Relaxed structures: Si3C2Ge

In Si3C2Ge, every Si atom was replaced by Sn or Pb. Each began in the structure of Si3C2Ge, and the atoms and the lattice relaxed within its symmetry.

Si3C2Ge (P3m1), unstable to distortion according to a learned potential, relaxed in r2SCAN (VASP):
{"group": "P3m1", "cell": {"a": 3.258, "c": 8.553}, "sites": [["C", "1b", "1/3", "2/3", 0.9791], ["C", "1c", "2/3", "1/3", 0.6895], ["Ge", "1a", 0, 0, 0.3458], ["Si", "1a", 0, 0, 0.624], ["Si", "1b", "1/3", "2/3", 0.1995], ["Si", "1c", "2/3", "1/3", 0.9121]]}

Si3C2Ge (P3m1), unstable to distortion according to a learned potential, relaxed in PBEsol (VASP):
{"group": "P3m1", "cell": {"a": 3.2, "c": 8.723}, "sites": [["C", "1b", "1/3", "2/3", 0.9764], ["C", "1c", "2/3", "1/3", 0.6913], ["Ge", "1a", 0, 0, 0.3517], ["Si", "1a", 0, 0, 0.6276], ["Si", "1b", "1/3", "2/3", 0.1926], ["Si", "1c", "2/3", "1/3", 0.9104]]}

Si3C2Ge (P3m1), unstable to distortion according to a learned potential, relaxed in LDA (CP2K):
{"group": "P3m1", "cell": {"a": 3.184, "c": 8.599}, "sites": [["C", "1b", "1/3", "2/3", 0.9775], ["C", "1c", "2/3", "1/3", 0.6907], ["Ge", "1a", 0, 0, 0.3497], ["Si", "1a", 0, 0, 0.6265], ["Si", "1b", "1/3", "2/3", 0.1947], ["Si", "1c", "2/3", "1/3", 0.9109]]}

Sn3C2Ge (P3m1), relaxed in r2SCAN (VASP):
{"group": "P3m1", "cell": {"a": 3.795, "c": 9.562}, "sites": [["C", "1b", "1/3", "2/3", 0.9829], ["C", "1c", "2/3", "1/3", 0.6842], ["Ge", "1a", 0, 0, 0.3401], ["Sn", "1a", 0, 0, 0.615], ["Sn", "1b", "1/3", "2/3", 0.213], ["Sn", "1c", "2/3", "1/3", 0.9147]]}

Sn3C2Ge (P3m1), relaxed in LDA (CP2K):
{"group": "P3m1", "cell": {"a": 3.704, "c": 9.419}, "sites": [["C", "1b", "1/3", "2/3", 0.9831], ["C", "1c", "2/3", "1/3", 0.6846], ["Ge", "1a", 0, 0, 0.3409], ["Sn", "1a", 0, 0, 0.6148], ["Sn", "1b", "1/3", "2/3", 0.2126], ["Sn", "1c", "2/3", "1/3", 0.9141]]}

Pb3C2Ge (P3m1), relaxed in r2SCAN (VASP):
{"group": "P3m1", "cell": {"a": 3.958, "c": 10.113}, "sites": [["C", "1b", "1/3", "2/3", 0.9838], ["C", "1c", "2/3", "1/3", 0.684], ["Ge", "1a", 0, 0, 0.342], ["Pb", "1a", 0, 0, 0.617], ["Pb", "1b", "1/3", "2/3", 0.2093], ["Pb", "1c", "2/3", "1/3", 0.9139]]}

Pb3C2Ge (P3m1), relaxed in PBEsol (VASP):
{"group": "P3m1", "cell": {"a": 3.916, "c": 10.143}, "sites": [["C", "1b", "1/3", "2/3", 0.9828], ["C", "1c", "2/3", "1/3", 0.6849], ["Ge", "1a", 0, 0, 0.3442], ["Pb", "1a", 0, 0, 0.6185], ["Pb", "1b", "1/3", "2/3", 0.2064], ["Pb", "1c", "2/3", "1/3", 0.9132]]}

Pb3C2Ge (P3m1), relaxed in LDA (CP2K):
{"group": "P3m1", "cell": {"a": 3.844, "c": 9.783}, "sites": [["C", "1b", "1/3", "2/3", 0.9842], ["C", "1c", "2/3", "1/3", 0.6841], ["Ge", "1a", 0, 0, 0.3407], ["Pb", "1a", 0, 0, 0.6148], ["Pb", "1b", "1/3", "2/3", 0.2125], ["Pb", "1c", "2/3", "1/3", 0.9138]]}
